Relaxed structures: BaZrO3

In BaZrO3, every O atom was replaced by S or Se. Each began in the structure of BaZrO3, and the atoms and the lattice relaxed within its symmetry.

BaZrS3 (Pm-3m), unstable to distortion according to a learned potential, relaxed in r2SCAN (our DFT code):
{"group": "Pm-3m", "cell": {"a": 5.032}, "sites": [["Ba", "1a", 0, 0, 0], ["S", "3c", 0, 0.5, 0.5], ["Zr", "1b", 0.5, 0.5, 0.5]]}

BaZrS3 (Pm-3m), unstable to distortion according to a learned potential, relaxed in PBEsol (our DFT code):
{"group": "Pm-3m", "cell": {"a": 4.977}, "sites": [["Ba", "1a", 0, 0, 0], ["S", "3c", 0, 0.5, 0.5], ["Zr", "1b", 0.5, 0.5, 0.5]]}

BaZrS3 (Pm-3m), unstable to distortion according to a learned potential, relaxed in LDA (Quantum ESPRESSO):
{"group": "Pm-3m", "cell": {"a": 4.939}, "sites": [["Ba", "1a", 0, 0, 0], ["S", "3c", 0, 0.5, 0.5], ["Zr", "1b", 0.5, 0.5, 0.5]]}

BaZrS3 (Pm-3m), unstable to distortion according to a learned potential, relaxed in WC (SIESTA):
{"group": "Pm-3m", "cell": {"a": 4.975}, "sites": [["Ba", "1a", 0, 0, 0], ["S", "3c", 0, 0.5, 0.5], ["Zr", "1b", 0.5, 0.5, 0.5]]}

BaZrSe3 (Pm-3m), unstable to distortion according to a learned potential, relaxed in r2SCAN (our DFT code):
{"group": "Pm-3m", "cell": {"a": 5.259}, "sites": [["Ba", "1a", 0, 0, 0], ["Se", "3c", 0, 0.5, 0.5], ["Zr", "1b", 0.5, 0.5, 0.5]]}

BaZrSe3 (Pm-3m), unstable to distortion according to a learned potential, relaxed in PBEsol (our DFT code):
{"group": "Pm-3m", "cell": {"a": 5.2}, "sites": [["Ba", "1a", 0, 0, 0], ["Se", "3c", 0, 0.5, 0.5], ["Zr", "1b", 0.5, 0.5, 0.5]]}

BaZrSe3 (Pm-3m), unstable to distortion according to a learned potential, relaxed in LDA (Quantum ESPRESSO):
{"group": "Pm-3m", "cell": {"a": 5.155}, "sites": [["Ba", "1a", 0, 0, 0], ["Se", "3c", 0, 0.5, 0.5], ["Zr", "1b", 0.5, 0.5, 0.5]]}

BaZrSe3 (Pm-3m), unstable to distortion according to a learned potential, relaxed in WC (SIESTA):
{"group": "Pm-3m", "cell": {"a": 5.199}, "sites": [["Ba", "1a", 0, 0, 0], ["Se", "3c", 0, 0.5, 0.5], ["Zr", "1b", 0.5, 0.5, 0.5]]}
